Relaxed structures: Lu6In2O

In Lu6In2O, every In atom was replaced by Al or Bi. Each began in the structure of Lu6In2O, and the atoms and the lattice relaxed within its symmetry.

Lu6Al2O (Fm-3m), relaxed in PBEsol (VASP):
{"group": "Fm-3m", "cell": {"a": 9.177}, "sites": [["Al", "8c", 0.25, 0.25, 0.25], ["Lu", "24e", 0, 0, 0.2499], ["O", "4a", 0, 0, 0]]}

Lu6Bi2O (Fm-3m), relaxed in PBEsol (VASP):
{"group": "Fm-3m", "cell": {"a": 9.391}, "sites": [["Bi", "8c", 0.25, 0.25, 0.25], ["Lu", "24e", 0, 0, 0.2516], ["O", "4a", 0, 0, 0]]}

Lu6Al2O (Fm-3m), held on the lattice of Lu6In2O, relaxed in r2SCAN (VASP):
{"group": "Fm-3m", "cell": {"a": 9.41}, "sites": [["Al", "8c", 0.25, 0.25, 0.25], ["Lu", "24e", 0, 0, 0.2494], ["O", "4a", 0, 0, 0]]}

Lu6Al2O (Fm-3m), held on the lattice of Lu6In2O, relaxed in PBEsol (VASP):
{"group": "Fm-3m", "cell": {"a": 9.303}, "sites": [["Al", "8c", 0.25, 0.25, 0.25], ["Lu", "24e", 0, 0, 0.2494], ["O", "4a", 0, 0, 0]]}
